Relaxed structures: PdSe2

In PdSe2, a fraction x of the Se atoms was replaced by S. Every composition used one cell of 12 atoms with 8 of these sites, and the atoms and the lattice relaxed.

Pd2Se3S (P-3m1), relaxed in rVV10:
{"group": "P-3m1", "cell": {"a": 7.56, "c": 4.954}, "sites": [["Pd", "1b", 0, 0, 0.5], ["Pd", "3f", 0, 0.5, 0.5], ["S", "2d", "1/3", "2/3", 0.2762], ["Se", "6i", 0.1648, 0.3295, 0.7773]]}

Pd2Se3S (P-3m1), relaxed in HSE06+D3(BJ):
{"group": "P-3m1", "cell": {"a": 7.334, "c": 4.645}, "sites": [["Pd", "1b", 0, 0, 0.5], ["Pd", "3f", 0, 0.5, 0.5], ["S", "2d", "1/3", "2/3", 0.2677], ["Se", "6i", 0.1652, 0.3305, 0.7822]]}

Pd4Se3S5 (P3m1), relaxed in rVV10:
{"group": "P3m1", "cell": {"a": 7.414, "c": 4.856}, "sites": [["Pd", "1c", "2/3", "1/3", 0.492], ["Pd", "3d", 0.1689, 0.3378, 0.4936], ["S", "1a", 0, 0, 0.257], ["S", "1b", "1/3", "2/3", 0.7409], ["S", "3d", 0.5014, 0.0029, 0.2344], ["Se", "3d", 0.3352, 0.1676, 0.7753]]}

Pd4Se3S5 (P3m1), relaxed in HSE06+D3(BJ):
{"group": "P3m1", "cell": {"a": 7.195, "c": 4.547}, "sites": [["Pd", "1b", "1/3", "2/3", 0.4915], ["Pd", "3d", 0.3289, 0.1645, 0.4938], ["S", "1a", 0, 0, 0.7502], ["S", "1c", "2/3", "1/3", 0.2502], ["S", "3d", 0.1678, 0.3355, 0.2272], ["Se", "3d", 0.0017, 0.5009, 0.7817]]}

Pd4SeS7 (P3m1), relaxed in HSE06+D3(BJ):
{"group": "P3m1", "cell": {"a": 7.099, "c": 4.521}, "sites": [["Pd", "1c", "2/3", "1/3", 0.5005], ["Pd", "3d", 0.1645, 0.329, 0.4969], ["S", "1a", 0, 0, 0.2162], ["S", "3d", 0.0013, 0.5007, 0.238], ["S", "3d", 0.3312, 0.1656, 0.7623], ["Se", "1b", "1/3", "2/3", 0.7919]]}

PdS2 (P-3m1), relaxed in HSE06+D3(BJ):
{"group": "P-3m1", "cell": {"a": 3.526, "c": 4.495}, "sites": [["Pd", "1b", 0, 0, 0.5], ["S", "2d", "1/3", "2/3", 0.2317]]}
